Relaxed structures: Cd5ZnSe5Te

In Cd5ZnSe5Te, one Cd atom in 10 (site 5 of 5) was replaced by In or Au. All runs used one cell of 24 atoms, in which the atoms and the lattice relaxed.

Cd5ZnSe5Te (Pmm2), relaxed in r2SCAN+D4:
{"group": "Pmm2", "cell": {"a": 4.302, "b": 4.324, "c": 18.349}, "sites": [["Cd", "1a", 0, 0, 0.3311], ["Cd", "1a", 0, 0, 0.9974], ["Cd", "1d", 0.5, 0.5, 0.1643], ["Cd", "1d", 0.5, 0.5, 0.4986], ["Cd", "1d", 0.5, 0.5, 0.8305], ["Se", "1b", 0, 0.5, 0.2481], ["Se", "1b", 0, 0.5, 0.9144], ["Se", "1c", 0.5, 0, 0.0812], ["Se", "1c", 0.5, 0, 0.4152], ["Se", "1c", 0.5, 0, 0.747], ["Te", "1b", 0, 0.5, 0.5955], ["Zn", "1a", 0, 0, 0.6768]]}

Cd5ZnSe5Te (Pmm2), relaxed in HISS:
{"group": "Pmm2", "cell": {"a": 4.303, "b": 4.322, "c": 18.365}, "sites": [["Cd", "1a", 0, 0, 0.331], ["Cd", "1a", 0, 0, 0.9977], ["Cd", "1d", 0.5, 0.5, 0.1643], ["Cd", "1d", 0.5, 0.5, 0.4982], ["Cd", "1d", 0.5, 0.5, 0.831], ["Se", "1b", 0, 0.5, 0.248], ["Se", "1b", 0, 0.5, 0.9147], ["Se", "1c", 0.5, 0, 0.0814], ["Se", "1c", 0.5, 0, 0.4149], ["Se", "1c", 0.5, 0, 0.7475], ["Te", "1b", 0, 0.5, 0.5947], ["Zn", "1a", 0, 0, 0.6766]]}

In substituting for Cd (site 5 of 5) in Cd5ZnSe5Te (Pmm2), 1 in 10, spin-polarized, relaxed in r2SCAN (doubtful: the k-mesh, or the interpolation on it, may be too coarse):
24
Lattice="-4.3593 4.3386 0 4.3593 4.3386 0 0 -4.3386 -18.5244" pbc="T T T"
Cd 0 0 -18.412
Cd 0 4.339 -18.412
Se -2.18 -0.011 -16.899
Se 2.18 0.011 -16.899
Cd -2.18 2.169 -15.368
Cd 2.18 2.169 -15.34
Se 0.007 -2.169 -13.826
Se -0.007 2.169 -13.826
Zn 0 0 -12.537
Zn 0 4.339 -12.537
Te -2.18 -0.007 -11.043
Te 2.18 0.007 -11.043
Cd -2.18 2.169 -9.281
Cd 2.18 2.169 -9.253
Se -0.011 2.169 -7.729
Se 0.011 6.508 -7.729
Cd 0 0 -6.199
Cd 0 4.339 -6.199
Se 2.18 4.289 -4.649
Se -2.18 4.388 -4.649
In -2.18 2.169 -3.042
Cd 2.18 2.169 -3.043
Se 0.051 2.169 -1.451
Se -0.051 6.508 -1.451

In substituting for Cd (site 5 of 5) in Cd5ZnSe5Te (Pmm2), 1 in 10, spin-polarized, relaxed in PBEsol (doubtful: the k-mesh, or the interpolation on it, may be too coarse):
24
Lattice="-4.3221 4.3053 0 4.3221 4.3053 0 0 -4.3053 -18.3645" pbc="T T T"
Cd 0 0 -18.255
Cd 0 4.305 -18.255
Se -2.161 -0.006 -16.761
Se 2.161 0.006 -16.761
Cd -2.161 2.153 -15.232
Cd 2.161 2.153 -15.215
Se 0.004 -2.153 -13.708
Se -0.004 2.153 -13.708
Zn 0 0 -12.429
Zn 0 4.305 -12.429
Te -2.161 -0.005 -10.939
Te 2.161 0.005 -10.939
Cd -2.161 2.153 -9.194
Cd 2.161 2.153 -9.175
Se -0.007 2.153 -7.656
Se 0.007 6.458 -7.656
Cd 0 0 -6.147
Cd 0 4.305 -6.147
Se -2.161 4.347 -4.6
Se 2.161 4.264 -4.6
In -2.161 2.153 -3.02
Cd 2.161 2.153 -3.017
Se 0.041 2.153 -1.447
Se -0.041 6.458 -1.447

In substituting for Cd (site 5 of 5) in Cd5ZnSe5Te (Pmm2), 1 in 10, spin-polarized, relaxed in r2SCAN+D4 (doubtful: the k-mesh, or the interpolation on it, may be too coarse):
24
Lattice="-4.3426 4.3201 0 4.3426 4.3201 0 0 -4.3201 -18.454" pbc="T T T"
Cd 0 0 -18.34
Cd 0 4.32 -18.34
Se -2.171 -0.011 -16.835
Se 2.171 0.011 -16.835
Cd -2.171 2.16 -15.309
Cd 2.171 2.16 -15.279
Se 0.008 -2.16 -13.773
Se -0.008 2.16 -13.773
Zn 0 0 -12.491
Zn 0 4.32 -12.491
Te -2.171 -0.008 -11.002
Te 2.171 0.008 -11.002
Cd -2.171 2.16 -9.247
Cd 2.171 2.16 -9.218
Se -0.011 2.16 -7.7
Se 0.011 6.48 -7.7
Cd 0 0 -6.176
Cd 0 4.32 -6.176
Se 2.171 4.274 -4.63
Se -2.171 4.366 -4.63
In -2.171 2.16 -3.028
Cd 2.171 2.16 -3.033
Se 0.05 2.16 -1.447
Se -0.05 6.48 -1.447

Au substituting for Cd (site 5 of 5) in Cd5ZnSe5Te (Pmm2), 1 in 10, spin-polarized, relaxed in r2SCAN:
24
Lattice="-4.3013 4.2737 0 4.3013 4.2737 0 0 -4.2737 -18.5971" pbc="T T T"
Cd 0 0 -18.58
Cd 0 4.274 -18.58
Se -2.151 0.002 -17.02
Se 2.151 -0.002 -17.02
Cd -2.151 2.137 -15.458
Cd 2.151 2.137 -15.463
Se -0.001 -2.137 -13.895
Se 0.001 2.137 -13.895
Zn 0 0 -12.586
Zn 0 4.274 -12.586
Te -2.151 0.002 -11.068
Te 2.151 -0.002 -11.068
Cd -2.151 2.137 -9.252
Cd 2.151 2.137 -9.259
Se 0.003 2.137 -7.709
Se -0.003 6.411 -7.709
Cd 0 0 -6.125
Cd 0 4.274 -6.125
Se -2.151 4.233 -4.584
Se 2.151 4.314 -4.584
Au -2.151 2.137 -3.053
Cd 2.151 2.137 -3.053
Se -0.041 2.137 -1.546
Se 0.041 6.411 -1.546

Au substituting for Cd (site 5 of 5) in Cd5ZnSe5Te (Pmm2), 1 in 10, spin-polarized, relaxed in PBEsol:
24
Lattice="-4.2666 4.239 0 4.2666 4.239 0 0 -4.239 -18.4251" pbc="T T T"
Cd 0 0 -18.412
Cd 0 4.239 -18.412
Se -2.133 0.003 -16.866
Se 2.133 -0.003 -16.866
Cd -2.133 2.12 -15.317
Cd 2.133 2.12 -15.324
Se -0.002 -2.12 -13.768
Se 0.002 2.12 -13.768
Zn 0 0 -12.468
Zn 0 4.239 -12.468
Te -2.133 0.002 -10.959
Te 2.133 -0.002 -10.959
Cd -2.133 2.12 -9.162
Cd 2.133 2.12 -9.17
Se 0.003 2.12 -7.636
Se -0.003 6.359 -7.636
Cd 0 0 -6.066
Cd 0 4.239 -6.066
Se -2.133 4.194 -4.535
Se 2.133 4.285 -4.535
Au -2.133 2.12 -3.031
Cd 2.133 2.12 -3.022
Se -0.049 2.12 -1.539
Se 0.049 6.359 -1.539

Au substituting for Cd (site 5 of 5) in Cd5ZnSe5Te (Pmm2), 1 in 10, spin-polarized, relaxed in r2SCAN+D4:
24
Lattice="-4.2824 4.2518 0 4.2824 4.2518 0 0 -4.2518 -18.5542" pbc="T T T"
Cd 0 0 -18.536
Cd 0 4.252 -18.536
Se -2.141 0.002 -16.98
Se 2.141 -0.002 -16.98
Cd -2.141 2.126 -15.421
Cd 2.141 2.126 -15.426
Se -0.001 -2.126 -13.862
Se 0.001 2.126 -13.862
Zn 0 0 -12.558
Zn 0 4.252 -12.558
Te -2.141 0.002 -11.044
Te 2.141 -0.002 -11.044
Cd -2.141 2.126 -9.231
Cd 2.141 2.126 -9.238
Se 0.003 2.126 -7.693
Se -0.003 6.378 -7.693
Cd 0 0 -6.112
Cd 0 4.252 -6.112
Se -2.141 4.212 -4.574
Se 2.141 4.291 -4.574
Au -2.141 2.126 -3.046
Cd 2.141 2.126 -3.044
Se -0.04 2.126 -1.542
Se 0.04 6.378 -1.542
